CdVGeO5 (C2/c)

The starting structure is that of CaTiGeO5 (C2/c), with Ti replaced by V, and Ca replaced by Cd.

Method
VASP relaxed the atoms and the lattice in PBE+U, with PBE PAW potentials (O, V_pv, Ge_d, Cd), a 520 eV cutoff, Gaussian smearing of 0.05 eV, U = 3.25 eV on V d and 5×5×4 k-points along the computed cell's own vectors. r2SCAN was run once at that geometry, with no U, from the same starting spins. The spins are collinear and spin–orbit coupling is left out, so no moment has an orbital part. An atom's moment is the part within a sphere round it, so the atoms' moments needn't add up to the cell's. In a test, such moments on V to Ni lay typically 0.2 to 0.4 μB from measured ordered moments. In a test, a search of spin orders like the one below ended with antiparallel spins for three in four known antiferromagnets, and with parallel ones for seven in eight ferromagnets.

Computing times, on virtual CPUs of a shared Intel Xeon server
Method | k-points | Work | Runs | Total CPU time
PBE+U (VASP) | 5×5×4 | 1 cell of 16 atoms, relaxed | 3 | 71 min
r2SCAN (VASP) | 5×5×4 | 1 cell of 16 atoms, fixed geometry | 1 | 48 min
A total includes any relaxation, mostly from another method's geometry, and further runs for band edges, spin states, other properties or references, whose cells and meshes can differ.

The PBE+U formation energy is against the pure elements, each relaxed by the same method but with no U on V. It includes the fitted corrections of Wang et al. (2021) that the Materials Project uses: −0.687 eV for each O and −1.700 eV for each V. In a test on known compounds, such values lay typically 0.05 eV per atom from measured enthalpies, and over 0.18 in one case of ten. It doesn't show whether the crystal is stable against other compounds.

Results
Net spin moment of the 16-atom cell: PBE+U gives 2.00 μB, r2SCAN gives 2.00 μB
Formation energy: PBE+U gives −2.090 eV/atom
Volume: PBE+U gives 12.25 Å³ per atom

In PBE+U the state given has parallel spins, and a gap at the computed k-points. Its spins started with sizes of 3 μB on V. The crystal was first relaxed from a start with parallel spins, and one other pattern of signs was then tried at that geometry. The first state is the one given. The other had antiparallel spins that cancel, and lay 2 meV per atom of V above it. So small a difference leaves the true order open. The relaxation kept the symmetry of the atoms and their starting spins. Any distortions of under 0.02 Å were then averaged out.

Structure
The crystal is monoclinic, C2/c (No. 15), with a = 6.711 Å, b = 8.912 Å, c = 7.161 Å, β = 113.8°. These and the sites are of the conventional cell, and the computed one has 16 atoms.

Element | Site | Position | Spin moment in PBE+U (μB) | Spin moment in r2SCAN (μB)
O | 4e | 0, 0.4371, 1/4 | −0.07 | −0.09
O | 8f | 0.3115, 0.4463, 0.0811 | 0.00 | 0.00
O | 8f | 0.1125, 0.7063, 0.1110 | −0.01 | −0.01
V | 4b | 0, 1/2, 0 | 1.03 | 1.02
Ge | 4e | 0, 0.1815, 3/4 | 0.01 | 0.01
Cd | 4e | 0, 0.1711, 1/4 | 0.01 | 0.01